Relaxed structures: Mg2LaInSi

In Mg2LaInSi, every Mg atom was replaced by Al, Zn or Ag. Each began in the structure of Mg2LaInSi, and the atoms and the lattice relaxed within its symmetry.

Mg2LaInSi (I4mm), relaxed in optB88-vdW (VASP):
{"group": "I4mm", "cell": {"a": 4.433, "c": 12.185}, "sites": [["In", "2a", 0, 0, 0.6203], ["La", "2a", 0, 0, 0.0013], ["Mg", "4b", 0, 0.5, 0.2693], ["Si", "2a", 0, 0, 0.4025]]}

Al2LaInSi (I4mm), relaxed in PBEsol (our DFT code):
{"group": "I4mm", "cell": {"a": 4.302, "c": 11.468}, "sites": [["Al", "4b", 0, 0.5, 0.2709], ["In", "2a", 0, 0, 0.6252], ["La", "2a", 0, 0, 0.0023], ["Si", "2a", 0, 0, 0.3933]]}

Al2LaInSi (I4mm), relaxed in optB88-vdW (VASP):
{"group": "I4mm", "cell": {"a": 4.382, "c": 11.517}, "sites": [["Al", "4b", 0, 0.5, 0.2712], ["In", "2a", 0, 0, 0.6265], ["La", "2a", 0, 0, 0.0042], ["Si", "2a", 0, 0, 0.3897]]}

Zn2LaInSi (I4mm), relaxed in PBEsol (our DFT code):
{"group": "I4mm", "cell": {"a": 4.321, "c": 10.786}, "sites": [["In", "2a", 0, 0, 0.6298], ["La", "2a", 0, 0, 0.0008], ["Si", "2a", 0, 0, 0.3905], ["Zn", "4b", 0, 0.5, 0.2708]]}

Zn2LaInSi (I4mm), relaxed in optB88-vdW (VASP):
{"group": "I4mm", "cell": {"a": 4.418, "c": 10.845}, "sites": [["In", "2a", 0, 0, 0.6305], ["La", "2a", 0, 0, 0.0012], ["Si", "2a", 0, 0, 0.3904], ["Zn", "4b", 0, 0.5, 0.2703]]}

Ag2LaInSi (I4mm), relaxed in PBEsol (our DFT code):
{"group": "I4mm", "cell": {"a": 4.374, "c": 11.164}, "sites": [["Ag", "4b", 0, 0.5, 0.2732], ["In", "2a", 0, 0, 0.6236], ["La", "2a", 0, 0, 0.0005], ["Si", "2a", 0, 0, 0.3922]]}

Ag2LaInSi (I4mm), relaxed in optB88-vdW (VASP):
{"group": "I4mm", "cell": {"a": 4.437, "c": 11.363}, "sites": [["Ag", "4b", 0, 0.5, 0.2728], ["In", "2a", 0, 0, 0.6234], ["La", "2a", 0, 0, 0.9996], ["Si", "2a", 0, 0, 0.394]]}

Zn2LaInSi (I4mm), held on the lattice of Mg2LaInSi, relaxed in r2SCAN (our DFT code):
{"group": "I4mm", "cell": {"a": 4.452, "c": 12.106}, "sites": [["In", "2a", 0, 0, 0.6328], ["La", "2a", 0, 0, 0.9899], ["Si", "2a", 0, 0, 0.3968], ["Zn", "4b", 0, 0.5, 0.2716]]}

Zn2LaInSi (I4mm), held on the lattice of Mg2LaInSi, relaxed in PBEsol (our DFT code):
{"group": "I4mm", "cell": {"a": 4.371, "c": 12.223}, "sites": [["In", "2a", 0, 0, 0.6313], ["La", "2a", 0, 0, 0.987], ["Si", "2a", 0, 0, 0.3974], ["Zn", "4b", 0, 0.5, 0.2736]]}

Zn2LaInSi (I4mm), held on the lattice of Mg2LaInSi, relaxed in optB88-vdW (VASP):
{"group": "I4mm", "cell": {"a": 4.433, "c": 12.184}, "sites": [["In", "2a", 0, 0, 0.6308], ["La", "2a", 0, 0, 0.9905], ["Si", "2a", 0, 0, 0.398], ["Zn", "4b", 0, 0.5, 0.2717]]}
